Relaxed structures from a DFT study of Si on Zr's site in HfZrO4 (Cmmm)

They can include metastable forms and reference structures, such as a clean host or a free molecule. Learned potentials proposed many of the starting structures, and made any amorphous part.

A periodic cell (Hf12O48SiZr11, charge +4), relaxed in DD-RSH-CAM:
72
Lattice="6.855 -6.8707 0 -6.855 -6.8707 0 0 0 -9.7154" pbc="T T T"
O -1.365 -10.287 -9.695
O 1.348 -10.293 -9.71
Hf 0.274 -6.881 -9.705
O -1.335 -3.419 -9.697
O -4.085 -8.055 -9.043
O -2.916 -7.306 -8.865
O 0.019 -12.42 -8.131
Zr -0.001 -10.294 -8.098
O 3.454 -8.97 -8.081
O 0 -8.17 -8.113
Zr 3.513 -6.882 -8.059
O -0.026 -5.557 -8.146
O 3.456 -4.676 -8.117
Zr 0.003 -3.432 -8.099
O -0.001 -1.32 -8.098
O -3.348 -4.81 -8.03
Si -3.27 -6.322 -7.536
O -4.562 -6.786 -6.681
Hf 0.018 -13.721 -6.508
O -1.355 -10.283 -6.484
O 1.353 -10.277 -6.494
O 4.793 -6.852 -6.45
Hf 0.06 -6.848 -6.483
O 2.142 -6.842 -6.502
O -2.096 -6.67 -6.483
O -1.308 -3.416 -6.456
O 1.394 -3.43 -6.516
Hf 3.446 -10.212 -6.406
Hf 3.445 -3.66 -6.337
O 0.091 -12.414 -4.886
Zr 0.043 -10.294 -4.856
O -3.432 -9 -4.917
O 0.003 -8.172 -4.874
O 0.072 -5.541 -4.852
O -3.47 -4.793 -4.871
Zr 0.043 -3.426 -4.857
O 0.14 -1.297 -4.888
O 3.436 -9.002 -4.79
Zr -3.456 -6.921 -4.83
Zr 3.399 -6.94 -4.837
O 3.43 -4.821 -4.801
O -1.311 -10.329 -3.259
O -2.105 -6.889 -3.305
O 4.775 -6.874 -3.28
Hf 6.832 -6.864 -3.257
O -1.322 -3.472 -3.27
Hf -3.404 -10.264 -3.242
O 1.347 -10.301 -3.209
O -4.703 -6.89 -3.192
Hf 0.033 -6.86 -3.238
O 2.116 -6.911 -3.206
Hf -3.413 -3.536 -3.222
O 1.357 -3.426 -3.207
Zr -3.389 -6.894 -1.756
Zr 3.505 -6.964 -1.676
O 3.449 -4.805 -1.671
O -0.105 -1.331 -1.663
O 0.061 -12.435 -1.601
Zr -0.004 -10.305 -1.615
O -3.306 -8.985 -1.644
O 3.459 -9.03 -1.613
O -0.068 -8.177 -1.572
O -0.093 -5.579 -1.565
Zr -0.027 -3.425 -1.625
O -3.37 -4.856 -1.528
O -4.827 -7.261 -0.168
Hf 3.423 -3.594 -0.154
Hf 3.437 -10.268 0.001
O 2.202 -6.857 -0.007
O 4.745 -6.861 -0.005
Hf 6.744 -6.895 -0.008
O 1.358 -3.436 -0.018

A periodic cell (Hf12O48SiZr11, charge +3, net moment 1 μB), relaxed in DD-RSH-CAM:
72
Lattice="6.855 -6.8707 0 -6.855 -6.8707 0 0 0 -9.7154" pbc="T T T"
O -1.371 -10.259 -9.698
O 1.33 -10.303 -9.708
Hf 0.147 -6.872 -9.701
O 2.148 -6.873 -9.712
Hf 6.746 -6.923 -9.695
O -1.339 -3.448 -9.707
O -4.538 -7.1 -9.387
O -2.165 -6.671 -9.391
O -3.76 -8.125 -8.688
O -0.004 -12.424 -8.137
Zr -0.01 -10.31 -8.096
O 3.431 -9.019 -8.077
O 0.013 -8.193 -8.112
Zr 3.449 -6.912 -8.058
O 0.059 -5.543 -8.105
O -3.429 -4.907 -8.103
O 3.429 -4.669 -8.104
Zr 0.002 -3.442 -8.092
O -0.023 -1.333 -8.078
Si -3.38 -6.571 -7.909
O -2.197 -6.856 -6.721
O -4.626 -6.758 -6.69
O -1.374 -10.295 -6.488
O 1.325 -10.325 -6.477
Hf -0.011 -6.865 -6.506
O 2.114 -6.866 -6.477
Hf -6.796 -6.846 -6.503
O 4.774 -6.847 -6.473
Hf -3.43 -3.485 -6.455
O -1.331 -3.464 -6.475
O 1.366 -3.427 -6.482
Hf 3.42 -3.658 -6.318
Zr -3.439 -6.911 -4.955
O 0.05 -12.418 -4.863
Zr -0.002 -10.299 -4.854
O -3.431 -9.01 -4.9
O 3.427 -9.043 -4.855
O -0.049 -8.185 -4.882
Zr 3.445 -6.98 -4.853
O -0.03 -5.559 -4.873
O -3.421 -4.822 -4.855
Zr -0.004 -3.432 -4.857
O 0.083 -1.309 -4.882
O 3.426 -4.832 -4.786
O -4.71 -6.892 -3.264
O -2.12 -6.894 -3.273
Hf -3.43 -10.27 -3.223
O -1.336 -10.333 -3.23
O 1.327 -10.297 -3.229
Hf -6.849 -6.869 -3.242
Hf 0.011 -6.874 -3.248
O 2.106 -6.919 -3.235
O 4.774 -6.908 -3.233
Hf -3.431 -3.501 -3.231
O 1.335 -3.456 -3.232
O -1.337 -3.435 -3.24
Zr -3.405 -6.883 -1.755
Zr 3.44 -6.932 -1.653
O 0.088 -12.446 -1.573
Zr -0.005 -10.309 -1.608
O -3.414 -8.957 -1.629
O 3.432 -9.02 -1.611
O -0.058 -8.185 -1.589
O -0.045 -5.566 -1.6
O -3.442 -4.835 -1.573
O 3.425 -4.763 -1.614
Zr -0.015 -3.448 -1.619
O 0.049 -1.328 -1.611
Hf 3.405 -3.505 -0.089
Hf 3.423 -10.308 -0.001
O 4.753 -6.895 0
O 1.34 -3.421 -0.003
